Relaxed structures: FeOCl

A uniaxial stress strained FeOCl along [100]. Positive strain is tensile. The atoms and the rest of the lattice relaxed, so that the only stress is the imposed one.

FeOCl (P2/c), -1% uniaxial strain along [100], spin-polarized, relaxed in rev-vdW-DF2 (VASP):
{"group": "P2/c", "cell": {"a": 3.317, "b": 7.826, "c": 4.899, "beta": 131.51}, "sites": [["Cl", "2e", 0, 0.3325, 0.25], ["Fe", "2f", 0.5, 0.121, 0.25], ["O", "2e", 0, 0.0522, 0.75]]}

FeOCl (P2/c), -0.5% uniaxial strain along [100], spin-polarized, relaxed in rev-vdW-DF2 (VASP):
{"group": "P2/c", "cell": {"a": 3.334, "b": 7.812, "c": 4.906, "beta": 131.7}, "sites": [["Cl", "2e", 0, 0.3325, 0.25], ["Fe", "2f", 0.5, 0.1213, 0.25], ["O", "2e", 0, 0.0522, 0.75]]}

FeOCl (P2/c), +0.5% uniaxial strain along [100], spin-polarized, relaxed in rev-vdW-DF2 (VASP):
{"group": "P2/c", "cell": {"a": 3.367, "b": 7.784, "c": 4.919, "beta": 132.09}, "sites": [["Cl", "2e", 0, 0.3323, 0.25], ["Fe", "2f", 0.5, 0.1219, 0.25], ["O", "2e", 0, 0.0521, 0.75]]}

FeOCl (P2/c), +1% uniaxial strain along [100], spin-polarized, relaxed in rev-vdW-DF2 (VASP):
{"group": "P2/c", "cell": {"a": 3.384, "b": 7.77, "c": 4.926, "beta": 132.28}, "sites": [["Cl", "2e", 0, 0.3322, 0.25], ["Fe", "2f", 0.5, 0.1223, 0.25], ["O", "2e", 0, 0.0521, 0.75]]}

FeOCl (P2/c), +1% uniaxial strain along [100], other dimensions held, spin-polarized, relaxed in rev-vdW-DF2 (VASP):
{"group": "P2/c", "cell": {"a": 3.384, "b": 7.8, "c": 4.937, "beta": 132.2}, "sites": [["Cl", "2e", 0, 0.3308, 0.25], ["Fe", "2f", 0.5, 0.1213, 0.25], ["O", "2e", 0, 0.0519, 0.75]]}
